Relaxed structures: BaBiO3

In BaBiO3, a fraction x of the Bi atoms was replaced by Sb. Every composition used one cell of 10 atoms with 2 of these sites, and the atoms and the lattice relaxed.

Ba2BiSbO6 (R-3), relaxed in AM05 (SIESTA):
{"group": "R-3", "cell": {"a": 6.145, "c": 14.719}, "sites": [["Ba", "6c", 0, 0, 0.2477], ["Bi", "3b", 0, 0, 0.5], ["O", "18f", 0.0271, 0.4529, 0.7465], ["Sb", "3a", 0, 0, 0]]}

BaSbO3 (R-3), relaxed in HISS (our DFT code):
{"group": "R-3", "cell": {"a": 5.966, "c": 14.56}, "sites": [["Ba", "6c", 0, 0, 0.2498], ["O", "18f", 0.0211, 0.4846, 0.7452], ["Sb", "3a", 0, 0, 0], ["Sb", "3b", 0, 0, 0.5]]}
